HfTi4NbN6 (P4/mmm)

The starting structure is that of TiN (Fm-3m), with 1/6 of the Ti replaced by Nb and 1/6 of the Ti replaced by Hf in one ordered arrangement.

Our DFT code relaxed the cell in r2SCAN, with our DFT code's soft PAW datasets, plane waves to 500 eV, Gaussian smearing of 0.1 eV. That geometry also served for the hybrid HSE06 (our DFT code). A copy was also relaxed with PBEsol (our DFT code) and the machine-learned potential PET-OMAD-S.

Computing times, on virtual CPUs of a shared AMD EPYC server
Method | k-points | One run
r2SCAN (our DFT code) | 11×11×3 | 49 s on 1 CPU
r2SCAN (VASP) | 11×11×3 | not given
PBEsol (our DFT code) | 11×11×3 | 31 s on 1 CPU
mBEEF (VASP) | 11×11×3 | not given
r2SCAN+SOC (our DFT code) | 11×11×3 | 2.7 min on 2 CPUs
HSE06 (our DFT code) | 10×10×3 | 60 s on 6 CPUs
HISS (our DFT code) | 10×10×3 | 60 s on 6 CPUs
PET-OMAD-S | n/a | 1.1 s on 1 CPU
One run is the wall time to compute the 12-atom cell from scratch, at fixed geometry with those k-points, plus any analysis of its bands, orbitals and charges, which differs between methods.

HSE06 tends to make a metal's bands too wide and its moments too large, so a GGA is often nearer to measurement. The density of states is a broadened average over interpolated bands, and can be 20% or more from the value at the Fermi level itself.

Tetragonal, P4/mmm (No. 123), with a = 3.062 Å, c = 12.971 Å
N 2g (0, 0, 0.1703), 1c (1/2, 1/2, 0), 2h (1/2, 1/2, 0.3328), 1b (0, 0, 1/2)
Ti 2g (0, 0, 0.3321), 2h (1/2, 1/2, 0.1759)
Nb 1d (1/2, 1/2, 1/2)
Hf 1a (0, 0, 0)

Property | r2SCAN | HSE06 | PBEsol | PET-OMAD-S
Formation energy (eV/atom) | −1.785 | n/a | −1.773 | −1.811
Volume per atom (Å³) | 10.14 | n/a | 9.93 | 9.93
Bulk modulus (GPa) | n/a | n/a | 295 | 255
Density of states within 0.4 eV of E_F (states/eV per atom) | 0.42 | 0.34 | 0.41 | n/a
Shear modulus (GPa) | n/a | n/a | 187 | 146
Debye temperature from elasticity (K) | n/a | n/a | 760 | 675
Highest phonon at Γ (cm⁻¹) | n/a | n/a | 622 | 622

It has no band gap in r2SCAN, and the states at the Fermi level are mainly Ti d. It has none in HSE06 or HISS either.

At 0 K, PET-OMAD-S finds it unstable, with imaginary vibration at the zone centre (down to 43i cm⁻¹).